Relaxed structures: Ca2Ag3Ga3

Biaxial strain was applied to Ca2Ag3Ga3 in the (010) plane. Positive strain is tensile. Indices refer to the conventional cell of the ordered crystal (Pm). The atoms and the rest of the lattice relaxed, so that the only stress is the imposed one.

Ca2Ag3Ga3 (Pm), -3% biaxial strain in the (010) plane, relaxed in PBE (GPAW):
{"group": "Pm", "cell": {"a": 5.76, "b": 4.594, "c": 6.892, "beta": 114.55}, "sites": [["Ag", "1a", 0.1842, 0, 0.8616], ["Ag", "1a", 0.68, 0, 0.872], ["Ag", "1b", 0.3305, 0.5, 0.1335], ["Ca", "1a", 0.7099, 0, 0.4082], ["Ca", "1b", 0.2942, 0.5, 0.5914], ["Ga", "1a", 0.1262, 0, 0.2424], ["Ga", "1b", 0.7972, 0.5, 0.1276], ["Ga", "1b", 0.8778, 0.5, 0.7632]]}

Ca2Ag3Ga3 (Pm), -1.5% biaxial strain in the (010) plane, relaxed in PBE (GPAW):
{"group": "Pm", "cell": {"a": 5.849, "b": 4.534, "c": 6.999, "beta": 114.55}, "sites": [["Ag", "1a", 0.1843, 0, 0.8611], ["Ag", "1a", 0.6805, 0, 0.873], ["Ag", "1b", 0.3315, 0.5, 0.1329], ["Ca", "1a", 0.7098, 0, 0.4086], ["Ca", "1b", 0.2948, 0.5, 0.5912], ["Ga", "1a", 0.1242, 0, 0.2391], ["Ga", "1b", 0.7969, 0.5, 0.1281], ["Ga", "1b", 0.878, 0.5, 0.766]]}

Ca2Ag3Ga3 (Pm), +1.5% biaxial strain in the (010) plane, relaxed in PBE (GPAW):
{"group": "Pm", "cell": {"a": 6.028, "b": 4.433, "c": 7.212, "beta": 114.55}, "sites": [["Ag", "1a", 0.1844, 0, 0.86], ["Ag", "1a", 0.6794, 0, 0.8742], ["Ag", "1b", 0.3352, 0.5, 0.133], ["Ca", "1a", 0.7099, 0, 0.4095], ["Ca", "1b", 0.2962, 0.5, 0.5901], ["Ga", "1a", 0.1187, 0, 0.2309], ["Ga", "1b", 0.7965, 0.5, 0.1294], ["Ga", "1b", 0.8796, 0.5, 0.7729]]}

Ca2Ag3Ga3 (Pm), +3% biaxial strain in the (010) plane, relaxed in PBE (GPAW):
{"group": "Pm", "cell": {"a": 6.117, "b": 4.381, "c": 7.318, "beta": 114.55}, "sites": [["Ag", "1a", 0.1848, 0, 0.8591], ["Ag", "1a", 0.6777, 0, 0.8745], ["Ag", "1b", 0.3379, 0.5, 0.1338], ["Ca", "1a", 0.7108, 0, 0.4109], ["Ca", "1b", 0.2968, 0.5, 0.589], ["Ga", "1a", 0.1159, 0, 0.2267], ["Ga", "1b", 0.7955, 0.5, 0.1301], ["Ga", "1b", 0.8808, 0.5, 0.7761]]}

Ca2Ag3Ga3 (Pm), +3% biaxial strain in the (010) plane, other dimensions held, relaxed in PBE (GPAW):
{"group": "Pm", "cell": {"a": 6.117, "b": 4.481, "c": 7.318, "beta": 114.55}, "sites": [["Ag", "1a", 0.1847, 0, 0.8616], ["Ag", "1a", 0.6817, 0, 0.8746], ["Ag", "1b", 0.3331, 0.5, 0.1326], ["Ca", "1a", 0.7092, 0, 0.408], ["Ca", "1b", 0.2977, 0.5, 0.5924], ["Ga", "1a", 0.1177, 0, 0.2285], ["Ga", "1b", 0.7945, 0.5, 0.1269], ["Ga", "1b", 0.8814, 0.5, 0.7754]]}
